Relaxed structures: Ba3La4O9

In Ba3La4O9, a fraction x of the Ba atoms was replaced by Sr. Every composition used one cell of 16 atoms with 3 of these sites, and the atoms and the lattice relaxed.

Ba3La4O9 (R3), relaxed in BEEF-vdW (VASP):
{"group": "R3", "cell": {"a": 6.419, "c": 27.261}, "sites": [["Ba", "3a", 0, 0, 0.0003], ["Ba", "3a", 0, 0, 0.1719], ["Ba", "3a", 0, 0, 0.5749], ["La", "3a", 0, 0, 0.3049], ["La", "3a", 0, 0, 0.433], ["La", "3a", 0, 0, 0.7393], ["La", "3a", 0, 0, 0.8688], ["O", "9b", 0.0171, 0.6136, 0.0328], ["O", "9b", 0.073, 0.3365, 0.9201], ["O", "9b", 0.076, 0.7346, 0.479]]}

Ba3La4O9 (R3), relaxed in PBEsol+D3 (SIESTA):
{"group": "R3", "cell": {"a": 6.289, "c": 26.823}, "sites": [["Ba", "3a", 0, 0, 0.0002], ["Ba", "3a", 0, 0, 0.1718], ["Ba", "3a", 0, 0, 0.5697], ["La", "3a", 0, 0, 0.3052], ["La", "3a", 0, 0, 0.4316], ["La", "3a", 0, 0, 0.7414], ["La", "3a", 0, 0, 0.8698], ["O", "9b", 0.022, 0.6207, 0.0341], ["O", "9b", 0.0715, 0.3394, 0.9198], ["O", "9b", 0.0794, 0.7348, 0.4791]]}

Ba2SrLa4O9 (R3), relaxed in r2SCAN (our DFT code):
{"group": "R3", "cell": {"a": 6.306, "c": 26.91}, "sites": [["Ba", "3a", 0, 0, 0.4259], ["Ba", "3a", 0, 0, 0.8298], ["La", "3a", 0, 0, 0.1309], ["La", "3a", 0, 0, 0.262], ["La", "3a", 0, 0, 0.568], ["La", "3a", 0, 0, 0.6939], ["O", "9b", 0.0068, 0.5942, 0.8541], ["O", "9b", 0.0415, 0.6914, 0.3002], ["O", "9b", 0.0722, 0.3336, 0.7446], ["Sr", "3a", 0, 0, 0.004]]}

Ba2SrLa4O9 (R3), relaxed in BEEF-vdW (VASP):
{"group": "R3", "cell": {"a": 6.363, "c": 27.132}, "sites": [["Ba", "3a", 0, 0, 0.1702], ["Ba", "3a", 0, 0, 0.5754], ["La", "3a", 0, 0, 0.3058], ["La", "3a", 0, 0, 0.4328], ["La", "3a", 0, 0, 0.7374], ["La", "3a", 0, 0, 0.8689], ["O", "9b", 0.0004, 0.4058, 0.5886], ["O", "9b", 0.0155, 0.6389, 0.0327], ["O", "9b", 0.078, 0.7385, 0.4793], ["Sr", "3a", 0, 0, 0.9964]]}

Ba2SrLa4O9 (R3), relaxed in PBEsol+D3 (SIESTA):
{"group": "R3", "cell": {"a": 6.234, "c": 26.671}, "sites": [["Ba", "3a", 0, 0, 0.429], ["Ba", "3a", 0, 0, 0.8298], ["La", "3a", 0, 0, 0.1303], ["La", "3a", 0, 0, 0.2606], ["La", "3a", 0, 0, 0.569], ["La", "3a", 0, 0, 0.6937], ["O", "9b", 0.001, 0.4038, 0.4115], ["O", "9b", 0.0093, 0.595, 0.8542], ["O", "9b", 0.0414, 0.6874, 0.2994], ["Sr", "3a", 0, 0, 0.0039]]}

BaSr2La4O9 (R3), relaxed in r2SCAN (our DFT code):
{"group": "R3", "cell": {"a": 6.253, "c": 26.844}, "sites": [["Ba", "3a", 0, 0, 0.4215], ["La", "3a", 0, 0, 0.1333], ["La", "3a", 0, 0, 0.2625], ["La", "3a", 0, 0, 0.5653], ["La", "3a", 0, 0, 0.6932], ["O", "9b", 0.001, 0.4108, 0.4131], ["O", "9b", 0.0048, 0.6265, 0.8545], ["O", "9b", 0.0442, 0.6979, 0.302], ["Sr", "3a", 0, 0, 0.0045], ["Sr", "3a", 0, 0, 0.8223]]}

Sr3La4O9 (R3), relaxed in BEEF-vdW (VASP):
{"group": "R3", "cell": {"a": 6.256, "c": 27.114}, "sites": [["La", "3a", 0, 0, 0.3046], ["La", "3a", 0, 0, 0.4333], ["La", "3a", 0, 0, 0.7365], ["La", "3a", 0, 0, 0.8687], ["O", "9b", 0.0004, 0.6179, 0.1484], ["O", "9b", 0.0198, 0.6417, 0.0337], ["O", "9b", 0.0508, 0.3364, 0.9205], ["Sr", "3a", 0, 0, 0.176], ["Sr", "3a", 0, 0, 0.5653], ["Sr", "3a", 0, 0, 0.9965]]}

Sr3La4O9 (R3), relaxed in PBEsol+D3 (SIESTA):
{"group": "R3", "cell": {"a": 6.129, "c": 26.628}, "sites": [["La", "3a", 0, 0, 0.1303], ["La", "3a", 0, 0, 0.2607], ["La", "3a", 0, 0, 0.5681], ["La", "3a", 0, 0, 0.6949], ["O", "9b", 0.0034, 0.6193, 0.8519], ["O", "9b", 0.0061, 0.3821, 0.4134], ["O", "9b", 0.0434, 0.6863, 0.2988], ["Sr", "3a", 0, 0, 0.0035], ["Sr", "3a", 0, 0, 0.4384], ["Sr", "3a", 0, 0, 0.8229]]}
